Relaxed structures: Rb2PdSe2

One point defect at a time was put into Rb2PdSe2: Rb vacancy; Se interstitial; Pd interstitial. The perfect cell has 35 atoms. Its lattice was held, and the atoms relaxed.

Rb2PdSe2 (Immm), relaxed in r2SCAN+D3(BJ)-ATM:
{"group": "Immm", "cell": {"a": 3.791, "b": 7.602, "c": 10.06}, "sites": [["Pd", "2b", 0, 0.5, 0.5], ["Rb", "4i", 0, 0, 0.3055], ["Se", "4g", 0, 0.2144, 0]]}

A neutral Rb vacancy in Rb2PdSe2 (Immm), 35-atom cell, relaxed in r2SCAN:
{"group": "C2", "cell": {"a": 20.517, "b": 10.148, "c": 10.803, "beta": 112.86}, "sites": [["Pd", "2b", 0, 0.4958, 0.5], ["Pd", "4c", 0.0711, 0.0069, 0.9278], ["Pd", "4c", 0.1454, 0.4955, 0.3646], ["Pd", "4c", 0.2122, 0.9974, 0.78], ["Rb", "2a", 0, 0.3265, 0], ["Rb", "4c", 0.0699, 0.8034, 0.4204], ["Rb", "4c", 0.0727, 0.1922, 0.4297], ["Rb", "4c", 0.1292, 0.6954, 0.8703], ["Rb", "4c", 0.1426, 0.3062, 0.8594], ["Rb", "4c", 0.2099, 0.8041, 0.278], ["Rb", "4c", 0.2181, 0.1912, 0.2831], ["Se", "4c", 0.0141, 0.4953, 0.2818], ["Se", "4c", 0.0599, 0.012, 0.1483], ["Se", "4c", 0.0806, 0.0001, 0.7033], ["Se", "4c", 0.1321, 0.4985, 0.5858], ["Se", "4c", 0.1568, 0.4951, 0.1432], ["Se", "4c", 0.204, 0.0008, 0.0048], ["Se", "4c", 0.2229, 0.9975, 0.5569]]}

A neutral Rb vacancy in Rb2PdSe2 (Immm), 35-atom cell, relaxed in PBEsol:
{"group": "C2", "cell": {"a": 20.386, "b": 10.072, "c": 10.662, "beta": 113.76}, "sites": [["Pd", "2b", 0, 0.4956, 0.5], ["Pd", "4c", 0.0712, 0.0071, 0.9278], ["Pd", "4c", 0.1456, 0.4956, 0.3648], ["Pd", "4c", 0.212, 0.9972, 0.7797], ["Rb", "2a", 0, 0.3261, 0], ["Rb", "4c", 0.0699, 0.803, 0.4202], ["Rb", "4c", 0.0726, 0.1927, 0.4295], ["Rb", "4c", 0.1298, 0.6954, 0.8694], ["Rb", "4c", 0.1426, 0.3055, 0.8592], ["Rb", "4c", 0.2097, 0.8038, 0.2779], ["Rb", "4c", 0.2179, 0.1916, 0.2831], ["Se", "4c", 0.0139, 0.4958, 0.2812], ["Se", "4c", 0.06, 0.0126, 0.1488], ["Se", "4c", 0.0802, 0.9997, 0.7026], ["Se", "4c", 0.1324, 0.4984, 0.5863], ["Se", "4c", 0.1567, 0.4955, 0.1427], ["Se", "4c", 0.2041, 0.0003, 0.0052], ["Se", "4c", 0.2226, 0.9975, 0.5563]]}

A neutral Rb vacancy in Rb2PdSe2 (Immm), 35-atom cell, relaxed in r2SCAN+D3(BJ)-ATM:
{"group": "C2", "cell": {"a": 20.425, "b": 10.06, "c": 10.738, "beta": 113.08}, "sites": [["Pd", "2b", 0, 0.4961, 0.5], ["Pd", "4c", 0.0712, 0.0063, 0.928], ["Pd", "4c", 0.1453, 0.4957, 0.3645], ["Pd", "4c", 0.2125, 0.9976, 0.7804], ["Rb", "2a", 0, 0.3251, 0], ["Rb", "4c", 0.0699, 0.8034, 0.4204], ["Rb", "4c", 0.0725, 0.1924, 0.4296], ["Rb", "4c", 0.1301, 0.6953, 0.8697], ["Rb", "4c", 0.1425, 0.3064, 0.8595], ["Rb", "4c", 0.21, 0.8042, 0.2781], ["Rb", "4c", 0.2178, 0.1914, 0.2834], ["Se", "4c", 0.0135, 0.4957, 0.2803], ["Se", "4c", 0.0602, 0.0105, 0.1494], ["Se", "4c", 0.0804, 0.0001, 0.7022], ["Se", "4c", 0.1326, 0.4987, 0.587], ["Se", "4c", 0.156, 0.4955, 0.1417], ["Se", "4c", 0.2047, 0.0011, 0.0064], ["Se", "4c", 0.2225, 0.9977, 0.556]]}

A neutral Se interstitial in Rb2PdSe2 (Immm), 35-atom cell, relaxed in r2SCAN:
36
Lattice="0 0 10.1476 -7.6125 7.6659 0 -9.5156 -3.8329 5.0738" pbc="T T T"
Rb -5.704 3.869 1.965
Rb -7.647 0.504 2.773
Rb -3.758 -0.044 3.143
Rb -7.618 7.634 3.092
Se -6.712 -1.979 4.428
Pd -15.474 3.712 4.997
Se -9.74 -2.331 5.067
Se -9.418 2.028 5.053
Se -5.578 2.104 5.079
Se -13.333 2.272 5.087
Pd -7.506 3.679 5.077
Se -9.315 5.338 5.085
Se -5.685 5.379 5.083
Pd -11.214 3.735 5.165
Se -12.378 5.712 5.697
Rb -7.545 -0.026 7.002
Rb -11.415 0.026 7.058
Rb -3.547 0.451 7.317
Rb -13.393 3.762 8.222
Rb -9.601 3.823 8.172
Rb -5.713 3.869 8.194
Se -7.615 1.697 9.921
Se -11.335 -1.625 10.14
Se -7.636 -1.62 10.069
Pd -9.497 0.033 10.062
Pd -5.756 0.01 10.125
Pd -2.037 -0.132 10.241
Pd -13.265 -0.038 10.159
Se -11.409 1.635 10.151
Se -7.777 5.854 10.208
Se -11.572 5.958 10.227
Se -3.847 1.625 10.336
Rb -13.324 3.723 12.078
Rb -17.054 3.809 12.106
Rb -9.586 3.804 12.128
Rb -11.431 0.041 13.281

A neutral Se interstitial in Rb2PdSe2 (Immm), 35-atom cell, relaxed in PBEsol:
36
Lattice="0 0 10.0724 -7.583 7.4957 0 -9.4788 -3.7478 5.0362" pbc="T T T"
Rb -5.679 3.786 1.951
Rb -7.601 0.507 2.746
Rb -3.727 -0.013 3.098
Rb -7.585 7.457 3.073
Se -6.731 -1.927 4.424
Se -9.677 -2.288 5.045
Se -9.374 1.956 5.022
Se -5.56 2.049 5.038
Se -13.277 2.187 5.048
Pd -15.402 3.582 4.98
Pd -7.487 3.59 5.04
Se -9.304 5.218 5.041
Se -5.67 5.265 5.043
Pd -11.185 3.616 5.109
Se -12.301 5.604 5.61
Rb -11.365 0.021 7.015
Rb -7.51 -0.008 6.974
Rb -3.543 0.451 7.263
Rb -13.339 3.699 8.139
Rb -9.573 3.735 8.1
Rb -5.689 3.783 8.125
Se -7.585 1.682 9.855
Se -7.606 -1.575 10.002
Pd -9.46 0.049 9.994
Pd -5.73 0.027 10.05
Se -11.288 -1.586 10.073
Pd -13.217 -0.034 10.086
Se -11.375 1.614 10.077
Se -7.758 5.689 10.13
Se -11.534 5.824 10.144
Pd -2.021 -0.14 10.156
Se -3.816 1.6 10.246
Rb -16.993 3.722 12.027
Rb -13.283 3.657 12.005
Rb -9.562 3.718 12.044
Rb -11.37 0.041 13.181

A neutral Se interstitial in Rb2PdSe2 (Immm), 35-atom cell, relaxed in r2SCAN+D3(BJ)-ATM:
36
Lattice="0 0 10.0599 -7.583 7.6022 0 -9.4787 -3.8011 5.03" pbc="T T T"
Rb -5.688 3.832 1.95
Rb -7.632 0.513 2.745
Rb -3.745 -0.055 3.117
Rb -7.585 7.571 3.064
Se -6.673 -1.951 4.364
Pd -15.408 3.684 4.948
Se -9.693 -2.29 5.019
Se -9.39 2.001 5.017
Se -5.562 2.071 5.038
Se -13.282 2.242 5.044
Pd -7.484 3.649 5.037
Se -9.287 5.312 5.046
Se -5.667 5.343 5.04
Pd -11.178 3.706 5.129
Se -12.343 5.677 5.672
Rb -7.521 -0.04 6.941
Rb -11.375 0.026 6.994
Rb -3.516 0.455 7.257
Rb -9.566 3.794 8.102
Rb -5.684 3.836 8.123
Rb -13.346 3.718 8.155
Se -7.584 1.696 9.825
Se -11.289 -1.626 10.042
Se -7.601 -1.621 9.989
Pd -9.457 0.03 9.969
Pd -5.729 0.012 10.036
Pd -13.215 -0.041 10.069
Se -11.363 1.629 10.06
Se -7.742 5.798 10.121
Se -11.521 5.899 10.133
Pd -2.022 -0.124 10.155
Se -3.83 1.628 10.253
Rb -13.267 3.682 11.968
Rb -16.985 3.776 12.001
Rb -9.55 3.771 12.029
Rb -11.392 0.037 13.162

A neutral Pd interstitial in Rb2PdSe2 (Immm), 35-atom cell, relaxed in r2SCAN:
36
Lattice="0 0 10.1476 -7.6125 7.6659 0 -9.5156 -3.8329 5.0738" pbc="T T T"
Rb -5.76 3.81 1.937
Rb -7.595 7.641 3.022
Rb -7.651 -0.028 3.093
Rb -3.847 -0.037 3.131
Se -9.643 2.272 4.919
Se -9.548 -2.213 5.007
Se -13.352 2.193 4.982
Se -5.736 2.216 5.01
Pd -7.67 3.831 5.045
Pd -15.274 3.813 5.07
Pd -3.803 3.8 5.079
Pd -11.506 3.894 5.079
Se -5.737 5.415 5.116
Se -9.56 5.488 5.083
Se -5.838 -2.182 5.289
Rb -11.409 -0.137 7.026
Rb -0.012 0.002 6.995
Rb -7.872 0.632 7.03
Rb -3.872 -0.004 7.103
Pd -6.676 -1.929 7.61
Rb -13.121 3.157 8.164
Rb -5.715 3.82 8.187
Rb -9.581 3.937 8.171
Se -7.537 -1.685 9.922
Se -11.427 -1.689 10.115
Pd -9.481 -0.095 10.121
Pd -5.712 -0.013 10.129
Pd -1.929 -0.016 10.137
Se -7.649 6.01 10.069
Se -7.636 1.606 10.214
Se -3.822 1.623 10.203
Se -11.439 6.014 10.191
Se -11.345 1.527 10.278
Rb -13.335 3.826 12.105
Rb -9.525 3.882 12.087
Rb -11.463 -0.082 13.257

A neutral Pd interstitial in Rb2PdSe2 (Immm), 35-atom cell, relaxed in PBEsol:
36
Lattice="0 0 10.0724 -7.583 7.4957 0 -9.4788 -3.7478 5.0362" pbc="T T T"
Rb -5.738 3.717 1.922
Rb -7.561 7.467 2.996
Rb -7.624 -0.018 3.074
Rb -3.833 -0.038 3.1
Se -13.293 2.141 4.939
Se -9.612 2.223 4.877
Se -9.506 -2.161 4.979
Se -5.713 2.164 4.972
Pd -15.212 3.723 5.041
Pd -7.642 3.745 5.005
Pd -3.787 3.716 5.044
Pd -11.463 3.82 5.045
Se -9.521 5.377 5.045
Se -5.716 5.297 5.079
Se -5.82 -2.124 5.266
Rb -11.358 -0.149 6.976
Rb -0.012 0.004 6.95
Rb -7.841 0.648 6.985
Rb -3.859 0.004 7.052
Pd -6.642 -1.883 7.56
Rb -13.072 3.053 8.094
Rb -5.693 3.742 8.126
Rb -9.552 3.863 8.107
Se -7.505 -1.657 9.841
Se -11.385 -1.662 10.039
Pd -9.444 -0.104 10.043
Pd -5.694 -0.008 10.044
Se -7.621 5.87 9.994
Pd -1.922 -0.016 10.061
Se -7.614 1.574 10.142
Se -3.807 1.594 10.127
Se -11.401 5.878 10.105
Se -11.296 1.492 10.206
Rb -13.281 3.732 12.011
Rb -9.492 3.803 11.999
Rb -11.415 -0.087 13.157

A neutral Pd interstitial in Rb2PdSe2 (Immm), 35-atom cell, relaxed in r2SCAN+D3(BJ)-ATM:
36
Lattice="0 0 10.0599 -7.583 7.6022 0 -9.4787 -3.8011 5.03" pbc="T T T"
Rb -5.735 3.788 1.922
Rb -7.572 7.57 3.004
Rb -7.622 -0.03 3.069
Rb -3.837 -0.04 3.097
Se -13.299 2.162 4.932
Se -9.608 2.242 4.87
Se -9.51 -2.18 4.981
Se -5.713 2.184 4.966
Pd -15.213 3.783 5.028
Pd -7.64 3.799 5
Pd -3.788 3.769 5.037
Pd -11.461 3.865 5.026
Se -9.522 5.457 5.039
Se -5.714 5.384 5.072
Se -5.811 -2.147 5.223
Rb -0.007 0.006 6.942
Rb -11.372 -0.122 6.969
Rb -3.853 0.002 7.033
Rb -7.852 0.625 6.975
Pd -6.654 -1.915 7.54
Rb -13.057 3.136 8.09
Rb -5.694 3.78 8.115
Rb -9.536 3.89 8.098
Se -7.512 -1.688 9.851
Se -11.384 -1.689 10.028
Pd -9.445 -0.097 10.042
Pd -5.692 -0.015 10.04
Pd -1.922 -0.017 10.049
Se -7.618 5.949 9.985
Se -7.607 1.605 10.134
Se -3.81 1.62 10.113
Se -11.396 5.948 10.086
Se -11.298 1.526 10.197
Rb -13.283 3.798 11.999
Rb -9.488 3.855 11.981
Rb -11.418 -0.087 13.145
